Computed properties of IrCo2NiPt4 (P4/mmm)

IrCo2NiPt4 was modelled from IrCo2NiAl4 (P4/mmm; itself made from CoNiAl2 by substitution) by replacing Al by Pt.

We optimised the atoms and lattice with plane-wave PBEsol in VASP, keeping the symmetry. We then ran r2SCAN (VASP) on the result. For comparison we relaxed it with the machine-learned potential PET-OMat-S.

Computing times, on virtual CPUs of a shared Intel Xeon server
Method | k-points | One run
PBEsol (VASP) | 12×12×3 | 3.4 min on 4 CPUs
r2SCAN (VASP) | 12×12×3 | 10 min on 6 CPUs
PET-OMat-S | n/a | under 1 s on 1 CPU
One run is the wall time to compute the 8-atom cell from scratch, at fixed geometry with those k-points, plus any analysis of its bands, orbitals and charges, which differs between methods.

A machine-learned potential finds that this structure, once disturbed, distorts and gains at least 100 meV per atom. The density of states is a broadened average over interpolated bands, and can be 20% or more from the value at the Fermi level itself. The spins were started parallel, and another order may lie lower.

The crystal is tetragonal (P4/mmm). Its primitive cell in POSCAR format:
IrCo2NiPt4
1.0
3.1967 0 0
0 3.1967 0
0 0 10.5738
Pt Co Ni Ir
4 2 1 1
Direct
0 0 0.1229
0 0 0.8771
0 0 0.6302
0 0 0.3698
0.5 0.5 0.7539
0.5 0.5 0.2461
0.5 0.5 0
0.5 0.5 0.5

At 0 K, PET-OMat-S finds it unstable against strain. In PBEsol it is unstable against its elements.

Formation energy (eV/atom): PBEsol gives 0.122, PET-OMat-S gives 0.094
Spin moment per atom (μB): PBEsol gives 0.53, r2SCAN gives 0.75
Volume per atom (Å³): PBEsol gives 13.51, PET-OMat-S gives 14.05
Density of states at E_F (states/eV per atom): PBEsol gives 1.57, r2SCAN gives 0.71

It has no band gap in PBEsol, and the states at the Fermi level are mainly Co d and Pt d.